Relaxed structures: Pd2GeSi

Biaxial strain was applied to Pd2GeSi in the (010) plane. Positive strain is tensile. Indices refer to the conventional cell of the ordered crystal (Pmn21). The atoms and the rest of the lattice relaxed, so that the only stress is the imposed one.

Pd2GeSi (Pmn21), -1% biaxial strain in the (010) plane, relaxed in PBEsol (VASP):
{"group": "Pmn2_1", "cell": {"a": 3.399, "b": 5.797, "c": 6.11}, "sites": [["Ge", "2a", 0, 0.4345, 0.0729], ["Pd", "2a", 0, 0.2432, 0.6904], ["Pd", "2a", 0, 0.7685, 0.8108], ["Si", "2a", 0, 0.9312, 0.4259]]}

Pd2GeSi (Pmn21), -2% biaxial strain in the (010) plane, relaxed in PBEsol (VASP):
{"group": "Pmn2_1", "cell": {"a": 3.365, "b": 5.871, "c": 6.048}, "sites": [["Ge", "2a", 0, 0.4371, 0.0726], ["Pd", "2a", 0, 0.2423, 0.6906], ["Pd", "2a", 0, 0.7708, 0.8101], ["Si", "2a", 0, 0.9308, 0.4268]]}

Pd2GeSi (Pmn21), -3% biaxial strain in the (010) plane, relaxed in PBEsol (VASP):
{"group": "Pmn2_1", "cell": {"a": 3.33, "b": 5.942, "c": 5.986}, "sites": [["Ge", "2a", 0, 0.4391, 0.0722], ["Pd", "2a", 0, 0.2418, 0.6908], ["Pd", "2a", 0, 0.7727, 0.8095], ["Si", "2a", 0, 0.931, 0.4275]]}

Pd2GeSi (Pmn21), -3% biaxial strain in the (010) plane, other dimensions held, relaxed in PBEsol (VASP):
{"group": "Pmn2_1", "cell": {"a": 3.33, "b": 5.73, "c": 5.986}, "sites": [["Ge", "2a", 0, 0.433, 0.0725], ["Pd", "2a", 0, 0.2462, 0.6887], ["Pd", "2a", 0, 0.771, 0.812], ["Si", "2a", 0, 0.9281, 0.4269]]}
